Relaxed structures: SnGe3Se8

The amount of Si in SnGe3Se8 was varied, by putting it in place of one Ge atom (site 2 of 2) in cells of 48 and 24 atoms. In each cell the atoms and the lattice relaxed.

Si substituting for Ge (site 2 of 2) in SnGe3Se8 (C2), 8.33% Si, relaxed in HSE06:
48
Lattice="-8.5892 -0.0012 8.6012 8.5877 0.0008 8.5997 -8.5872 9.6648 0.0005" pbc="T T T"
Se 0.136 1.251 2.042
Se -4.162 6.077 2.045
Se -6.388 3.515 4.175
Se -10.676 8.338 4.167
Sn -0.003 4.776 4.326
Sn -12.857 9.643 4.306
Sn -4.296 9.629 4.302
Se -6.497 8.356 4.423
Se -2.192 3.47 4.494
Se -4.153 1.25 6.518
Se 4.369 1.199 6.525
Si -2.204 2.416 6.51
Se -8.517 6.032 6.519
Se 0.083 6.042 6.531
Ge -6.505 7.258 6.512
Se -0.207 1.298 6.564
Se -4.438 6.086 6.55
Se -2.241 3.644 8.437
Se -10.828 3.696 8.51
Se -15.116 8.535 8.513
Se -6.557 8.552 8.497
Ge -8.586 0.045 8.603
Ge -0.029 0.063 8.596
Ge -12.883 4.875 8.604
Ge -4.288 4.856 8.574
Se -6.35 3.691 8.687
Se 2.24 3.696 8.692
Se -10.655 8.523 8.702
Se -2.049 8.526 8.689
Se 0.131 1.253 10.643
Se -4.147 6.054 10.618
Se -4.37 1.2 10.68
Se 4.221 1.2 10.675
Ge -6.386 2.418 10.687
Ge 2.202 2.416 10.686
Se -8.673 6.01 10.703
Se -0.072 6.022 10.673
Ge -10.683 7.241 10.697
Ge -2.09 7.238 10.678
Se -6.385 3.517 12.776
Se -10.688 8.348 12.781
Sn -0.001 4.79 12.899
Se -2.201 3.517 13.029
Se -6.474 8.375 13.037
Ge -2.204 2.417 15.116
Ge -6.488 7.259 15.117
Se -0.137 1.249 15.162
Se -4.426 6.084 15.166

Si substituting for Ge (site 2 of 2) in SnGe3Se8 (C2), 8.33% Si, relaxed in PBEsol:
48
Lattice="-8.2692 -0.0017 8.268 8.271 0.0008 8.2699 -8.2687 9.7496 -0.0014" pbc="T T T"
Se 0.059 1.27 2.048
Se -4.082 6.14 2.046
Se -6.06 3.539 4.102
Se -10.191 8.403 4.098
Sn -4.136 9.706 4.135
Se -2.193 3.493 4.231
Sn 0.003 4.815 4.159
Se -6.345 8.425 4.16
Se -0.128 1.317 6.229
Si -2.127 2.438 6.249
Se -4.197 6.145 6.213
Ge -6.27 7.318 6.249
Se -4.074 1.265 6.346
Se 4.131 1.198 6.368
Se -8.274 6.07 6.357
Se 0.002 6.087 6.373
Se -10.344 3.737 8.244
Se -2.081 3.676 8.173
Ge -4.13 4.906 8.242
Se -6.234 8.631 8.232
Ge -8.266 0.053 8.272
Ge -0.026 0.069 8.266
Se -6.198 3.733 8.288
Se 2.078 3.736 8.295
Ge -12.404 4.925 8.27
Se -14.476 8.613 8.254
Se -10.339 8.605 8.296
Se -2.052 8.612 8.295
Se -4.129 1.201 10.176
Se 4.144 1.195 10.166
Se -8.273 6.055 10.193
Se 0.013 6.065 10.17
Se 0.06 1.263 10.321
Ge -6.139 2.44 10.282
Ge 2.133 2.434 10.282
Se -4.061 6.109 10.293
Ge -10.277 7.306 10.287
Ge -1.999 7.299 10.275
Se -2.211 3.547 12.439
Se -6.047 3.553 12.368
Sn 0.002 4.82 12.399
Se -10.196 8.423 12.37
Se -6.326 8.45 12.449
Sn -4.108 9.718 12.403
Se -0.059 1.261 14.494
Ge -2.129 2.437 14.527
Se -4.192 6.14 14.496
Ge -6.256 7.324 14.53

Si substituting for Ge (site 2 of 2) in SnGe3Se8 (C2), 8.33% Si, relaxed in r2SCAN:
48
Lattice="-8.5079 -0.0014 8.5147 8.5064 0.0011 8.5132 -8.5057 9.6852 0.0006" pbc="T T T"
Se 0.114 1.257 2.045
Se -4.142 6.091 2.049
Se -10.545 8.355 4.149
Se -6.299 3.52 4.156
Sn -0.001 4.787 4.282
Sn -4.256 9.647 4.258
Sn -12.736 9.658 4.262
Se -2.199 3.48 4.426
Se -6.467 8.377 4.356
Si -2.186 2.422 6.443
Ge -6.446 7.273 6.444
Se -4.133 1.25 6.48
Se 4.308 1.198 6.489
Se -0.186 1.301 6.474
Se -8.455 6.04 6.482
Se -4.375 6.102 6.46
Se 0.061 6.054 6.495
Se -10.703 3.704 8.445
Se -2.199 3.653 8.371
Se -14.951 8.554 8.449
Se -6.474 8.567 8.433
Ge -8.504 0.047 8.517
Ge -0.029 0.063 8.511
Ge -12.761 4.886 8.519
Ge -4.249 4.87 8.488
Se -6.313 3.701 8.58
Se 2.197 3.703 8.586
Se -10.576 8.54 8.594
Se -2.051 8.547 8.584
Se -4.307 1.201 10.543
Se 4.202 1.197 10.537
Se -0.051 6.03 10.535
Se -4.129 6.071 10.535
Se 0.109 1.256 10.56
Ge -6.323 2.424 10.581
Ge 2.184 2.419 10.58
Se -8.569 6.022 10.565
Ge -10.579 7.256 10.59
Ge -2.066 7.253 10.572
Se -6.294 3.527 12.671
Se -10.557 8.368 12.674
Sn 0 4.797 12.768
Se -2.211 3.527 12.875
Se -6.442 8.392 12.883
Se -0.115 1.253 14.986
Ge -2.186 2.421 14.963
Se -4.364 6.098 14.99
Ge -6.43 7.275 14.965

Si substituting for Ge (site 2 of 2) in SnGe3Se8 (C2), 16.7% Si, relaxed in HSE06:
24
Lattice="-8.5828 -0.0025 0.0014 0.003 9.6398 -0.0003 4.2914 -4.8184 -8.5936" pbc="T T T"
Se -2.051 -1.151 -8.502
Se 2.226 3.691 -8.505
Se 0.151 1.213 -6.57
Se -4.17 -3.565 -6.546
Ge -2.092 -2.418 -6.499
Se -4.351 1.196 -6.526
Ge 2.206 2.401 -6.518
Se -0.083 5.984 -6.498
Se -2.081 -1.31 -4.416
Se 2.203 3.49 -4.423
Sn -4.269 -0.017 -4.291
Sn 0 4.756 -4.271
Se -6.477 -1.28 -4.165
Se -2.195 3.462 -4.105
Se -4.154 1.249 -2.077
Si -2.202 2.41 -2.088
Se 0.082 6.023 -2.067
Ge -6.489 7.248 -2.084
Se -0.203 1.298 -2.038
Se -4.427 6.069 -2.047
Se -2.235 3.631 -0.157
Se -6.542 8.539 -0.098
Ge -0.025 0.069 -0.003
Ge -4.284 4.838 -0.023

Si substituting for Ge (site 2 of 2) in SnGe3Se8 (C2), 16.7% Si, relaxed in PBEsol:
24
Lattice="-8.2835 -0.0025 -0.0005 0.0029 9.6993 -0.0011 4.1398 -4.8474 -8.279" pbc="T T T"
Ge 4.117 -4.771 -8.277
Se 2.069 3.725 -8.26
Se -2.066 -1.147 -8.248
Se -4.127 1.191 -6.388
Se -0.008 -3.683 -6.349
Se 0.076 1.226 -6.251
Ge 2.138 2.416 -6.279
Se -4.095 -3.584 -6.22
Ge -2.012 -2.433 -6.25
Se -1.925 -1.318 -4.165
Se -6.062 3.511 -4.184
Se 1.938 -1.283 -4.094
Sn -4.125 -0.023 -4.142
Sn 0.006 4.778 -4.115
Se -2.198 3.473 -4.043
Se -4.206 6.109 -2.055
Se -0.128 1.313 -2.041
Si -2.132 2.425 -2.022
Ge -6.272 7.292 -2.014
Se -4.083 1.26 -1.923
Se 0.006 6.047 -1.899
Se -2.085 3.654 -0.092
Ge -4.139 4.873 -0.024
Se -6.237 8.595 -0.028

Si substituting for Ge (site 2 of 2) in SnGe3Se8 (C2), 16.7% Si, relaxed in r2SCAN:
24
Lattice="-8.504 -0.0022 0.0009 0.0027 9.6592 -0.0009 4.2515 -4.8276 -8.5099" pbc="T T T"
Se -2.056 -1.152 -8.438
Se 2.185 3.699 -8.442
Se -0.062 -3.66 -6.463
Se -4.15 -3.573 -6.457
Se -4.294 1.193 -6.495
Se 0.126 1.221 -6.485
Ge 2.188 2.405 -6.455
Ge -2.07 -2.423 -6.434
Se -2.035 -1.311 -4.351
Se -6.291 3.497 -4.359
Sn -4.233 -0.02 -4.252
Sn 0.003 4.766 -4.231
Se 2.054 -1.279 -4.147
Se -2.2 3.47 -4.088
Si -2.184 2.416 -2.07
Se -4.368 6.082 -2.051
Ge -6.433 7.263 -2.065
Se -4.135 1.25 -2.031
Se -0.181 1.302 -2.04
Se 0.061 6.032 -2.017
Se -2.195 3.64 -0.138
Se -6.459 8.556 -0.077
Ge -0.024 0.069 -0.001
Ge -4.247 4.851 -0.023
